Crystal record: BaPbHf2O6 (I4mm)

This crystal was modelled from BaTiO3 (P4mm) by replacing 50% of the Ba by Pb in an ordered pattern, then replacing Ti by Hf.

How was it computed?
LDA: plane-wave DFT (VASP), gave the structure
HSE06: hybrid DFT (our DFT code), at the LDA geometry
SevenNet-l3i5: machine-learned potential, relaxed for itself

Computing times, on virtual CPUs of a shared Intel Xeon (Granite Rapids) server
Method | k-points | One run
LDA (VASP) | 6×6×6 | not given
HSE06 (our DFT code) | 3×3×3 | 2.4 min on 1 CPU
SevenNet-l3i5 | n/a | under 1 s on 1 CPU
One run is the wall time to compute the 10-atom cell from scratch, at fixed geometry with those k-points, plus any analysis of its bands, orbitals and charges, which differs between methods.

The HSE06 k-mesh misses a band edge, which was reached by a step of 0.82 eV along the LDA bands. Spin-orbit coupling is left out of the properties listed below, though the crystal holds Pb.

What does the calculation predict?
Property | Method and value
Band gap (eV) | LDA gives 3.42, HSE06 gives 4.88
Formation energy (eV/atom) | LDA gives −3.372, SevenNet-l3i5 gives −2.970
Volume per atom (Å³) | LDA gives 13.85, SevenNet-l3i5 gives 14.73
Harmonic-mean electron mass (m_e) | LDA gives 0.403

In LDA the gap is indirect; the valence edge is mainly O p; the conduction edge is mainly Pb p.

What has been measured?
A sample of this composition has been made, with a cell that fits Pm-3m (Ma et al., 2022).

What is known of its stability?
At 0 K, LDA finds it unstable, with imaginary vibration at the zone centre (down to 59i cm⁻¹).

Where are the atoms?
The crystal is tetragonal (I4mm). Its primitive cell in extended XYZ format, in Å:
10
Lattice="-4.0982 4.0982 0 -4.0982 -4.0982 0 4.0982 0 4.1238" pbc="T T T"
O -4.157 -2.049 0.185
O -4.039 2.049 0.185
O -6.147 -0.059 0.185
O -2.049 0.059 0.185
O 0 0 2.338
O -4.098 0 2.338
Hf 0 0 0.334
Hf -4.098 0 0.334
Pb -2.049 -2.049 2.712
Ba -2.049 2.049 2.422